Crystal record: CsRbCa2Bi2 (P4mm)

The starting structure is a calculated one from the Open Quantum Materials Database.

Method
We optimised the atoms and lattice with plane-wave r2SCAN in our DFT code, keeping the symmetry. We then ran the hybrid HISS+SOC (our DFT code) on the result. For comparison we relaxed it with PBEsol (VASP) and r2SCAN+SOC (our DFT code).

Computing times, on virtual CPUs of a shared AMD EPYC server
Method | k-points | One run
r2SCAN (our DFT code) | 5×5×3 | 46 s on 1 CPU
PBEsol (VASP) | 5×5×3 | not given
v2-sregTM (VASP) | 5×5×3 | not given
r2SCAN+SOC (our DFT code) | 5×5×3 | 62 s on 1 CPU
HSE06 (our DFT code) | 3×3×2 | 47 s on 1 CPU
HISS+SOC (our DFT code) | 3×3×2 | 3.1 min on 2 CPUs
One run is the wall time to compute the 6-atom cell from scratch, at fixed geometry with those k-points, plus any analysis of its bands, orbitals and charges, which differs between methods.

HISS is a doubly range-separated hybrid on PBE, with exact exchange only at middle range.

Structure
The crystal is tetragonal (P4mm). Its primitive cell in fractional coordinates:
a, b, c = 5.495, 5.495, 8.826 Å; α, β, γ = 90°, 90°, 90°
Ca 0.5 0 0.6358
Ca 0 0.5 0.6358
Rb 0.5 0.5 0.2752
Cs 0 0 0.0012
Bi 0 0 0.4432
Bi 0.5 0.5 0.8295

Properties
Band gap (eV): r2SCAN gives 1.42, PBEsol gives 1.00, r2SCAN+SOC gives 1.09, HISS+SOC gives 1.22
Formation energy (eV/atom): r2SCAN gives −0.906, PBEsol gives −0.739, r2SCAN+SOC gives −0.885
Volume per atom (Å³): r2SCAN gives 44.42, PBEsol gives 42.79, r2SCAN+SOC gives 44.36
Mean static permittivity: r2SCAN gives 10.9
Bulk modulus (GPa): PBEsol gives 17
Harmonic-mean electron mass (m_e): r2SCAN gives 0.189, PBEsol gives 0.156, r2SCAN+SOC gives 0.181
Harmonic-mean hole mass (m_e): r2SCAN+SOC gives 1.04
Mean electronic permittivity: r2SCAN gives 6.12
Shear modulus (GPa): PBEsol gives 9

In r2SCAN the gap is indirect; the valence edge is mainly Bi p; the conduction edge is mainly Rb s, Cs s and Bi s. BLYP in our DFT code disagrees on the harmonic-mean hole mass, giving 2.80 m_e.

Stability
At 0 K, r2SCAN finds no imaginary vibration at the zone centre.